Relaxed structures: Pb3SnS2Se2

In Pb3SnS2Se2, one Pb atom in 12 (next to 4 S and 2 Se) was replaced by Tl or Bi. All runs used one cell of 32 atoms, in which the atoms and the lattice relaxed.

Pb3SnS2Se2 (P-1), relaxed in r2SCAN:
{"group": "P-1", "cell": {"a": 4.268, "b": 7.394, "c": 7.397, "alpha": 99.56, "beta": 106.76, "gamma": 90.01}, "sites": [["Pb", "1d", 0.5, 0, 0], ["Pb", "2i", 0.253, 0.2402, 0.5058], ["S", "2i", 0.1205, 0.8677, 0.2408], ["Se", "2i", 0.3747, 0.6204, 0.7491], ["Sn", "1c", 0, 0.5, 0]]}

Pb3SnS2Se2 (P-1), relaxed in PBEsol:
{"group": "P-1", "cell": {"a": 4.214, "b": 7.304, "c": 7.304, "alpha": 99.62, "beta": 90.03, "gamma": 106.75}, "sites": [["Pb", "1d", 0.5, 0, 0], ["Pb", "2i", 0.2519, 0.5039, 0.2383], ["S", "2i", 0.1204, 0.2403, 0.8672], ["Se", "2i", 0.3746, 0.7488, 0.6199], ["Sn", "1b", 0, 0, 0.5]]}

Tl substituting for Pb (next to 4 S and 2 Se) in Pb3SnS2Se2 (P-1), 1 in 12, relaxed in r2SCAN:
{"group": "P-1", "cell": {"a": 9.529, "b": 9.561, "c": 11.309, "alpha": 90.84, "beta": 114.73, "gamma": 107.1}, "sites": [["Pb", "1a", 0, 0, 0], ["Pb", "2i", 0.1211, 0.9392, 0.6935], ["Pb", "2i", 0.1262, 0.432, 0.193], ["Pb", "2i", 0.3749, 0.3128, 0.5555], ["Pb", "2i", 0.3775, 0.8171, 0.0564], ["Pb", "2i", 0.4952, 0.2475, 0.2466], ["S", "2i", 0.189, 0.156, 0.2788], ["S", "2i", 0.1999, 0.6439, 0.7978], ["S", "2i", 0.3116, 0.0866, 0.9708], ["S", "2i", 0.3237, 0.6156, 0.4654], ["Se", "2i", 0.0583, 0.2072, 0.6032], ["Se", "2i", 0.0603, 0.715, 0.0949], ["Se", "2i", 0.4292, 0.0337, 0.6465], ["Se", "2i", 0.4394, 0.5286, 0.1579], ["Sn", "2i", 0.2463, 0.3879, 0.8732], ["Sn", "2i", 0.253, 0.8661, 0.3791], ["Tl", "1g", 0, 0.5, 0.5]]}

Tl substituting for Pb (next to 4 S and 2 Se) in Pb3SnS2Se2 (P-1), 1 in 12, relaxed in PBEsol:
{"group": "P-1", "cell": {"a": 9.404, "b": 9.42, "c": 11.151, "alpha": 75.16, "beta": 65.1, "gamma": 72.82}, "sites": [["Pb", "1f", 0.5, 0, 0.5], ["Pb", "2i", 0.0699, 0.9336, 0.8071], ["Pb", "2i", 0.1787, 0.817, 0.4451], ["Pb", "2i", 0.2486, 0.2497, 0.2505], ["Pb", "2i", 0.3194, 0.6823, 0.0553], ["Pb", "2i", 0.4291, 0.5671, 0.6957], ["S", "2i", 0.0959, 0.6485, 0.7075], ["S", "2i", 0.1588, 0.0987, 0.5314], ["S", "2i", 0.3542, 0.3922, 0.9671], ["S", "2i", 0.4092, 0.8503, 0.7811], ["Se", "2i", 0.0409, 0.2087, 0.8999], ["Se", "2i", 0.2167, 0.5328, 0.3451], ["Se", "2i", 0.2837, 0.9668, 0.1499], ["Se", "2i", 0.4666, 0.2852, 0.5955], ["Sn", "2i", 0.1258, 0.378, 0.6259], ["Sn", "2i", 0.3742, 0.1261, 0.8763], ["Tl", "1c", 0, 0.5, 0]]}

Bi substituting for Pb (next to 4 S and 2 Se) in Pb3SnS2Se2 (P-1), 1 in 12, relaxed in r2SCAN:
{"group": "P-1", "cell": {"a": 9.542, "b": 9.551, "c": 11.305, "alpha": 65.31, "beta": 75.05, "gamma": 72.21}, "sites": [["Bi", "1g", 0, 0.5, 0.5], ["Pb", "1d", 0.5, 0, 0], ["Pb", "2i", 0.0635, 0.9278, 0.1948], ["Pb", "2i", 0.1827, 0.819, 0.5561], ["Pb", "2i", 0.2482, 0.2513, 0.2527], ["Pb", "2i", 0.3141, 0.6814, 0.9427], ["Pb", "2i", 0.4311, 0.5694, 0.3064], ["S", "2i", 0.0908, 0.1726, 0.5304], ["S", "2i", 0.1535, 0.5876, 0.2324], ["S", "2i", 0.3548, 0.9071, 0.2832], ["S", "2i", 0.3918, 0.3418, 0.9681], ["Se", "2i", 0.0359, 0.7166, 0.8475], ["Se", "2i", 0.2175, 0.0333, 0.9023], ["Se", "2i", 0.2749, 0.4737, 0.5917], ["Se", "2i", 0.4647, 0.784, 0.6591], ["Sn", "2i", 0.1343, 0.3744, 0.8801], ["Sn", "2i", 0.3831, 0.1215, 0.6296]]}

Bi substituting for Pb (next to 4 S and 2 Se) in Pb3SnS2Se2 (P-1), 1 in 12, relaxed in PBEsol:
{"group": "P-1", "cell": {"a": 9.412, "b": 9.435, "c": 11.152, "alpha": 65.34, "beta": 75.13, "gamma": 72.15}, "sites": [["Bi", "1g", 0, 0.5, 0.5], ["Pb", "1d", 0.5, 0, 0], ["Pb", "2i", 0.0674, 0.9306, 0.1933], ["Pb", "2i", 0.1824, 0.8217, 0.5552], ["Pb", "2i", 0.25, 0.2494, 0.2499], ["Pb", "2i", 0.3171, 0.6806, 0.9441], ["Pb", "2i", 0.4326, 0.571, 0.304], ["S", "2i", 0.0973, 0.1708, 0.5311], ["S", "2i", 0.1479, 0.5883, 0.2285], ["S", "2i", 0.3522, 0.907, 0.2824], ["S", "2i", 0.397, 0.3423, 0.9684], ["Se", "2i", 0.0345, 0.7166, 0.8465], ["Se", "2i", 0.2164, 0.0341, 0.9028], ["Se", "2i", 0.2771, 0.4727, 0.5926], ["Se", "2i", 0.4634, 0.7838, 0.6565], ["Sn", "2i", 0.127, 0.3747, 0.8771], ["Sn", "2i", 0.377, 0.1245, 0.6261]]}
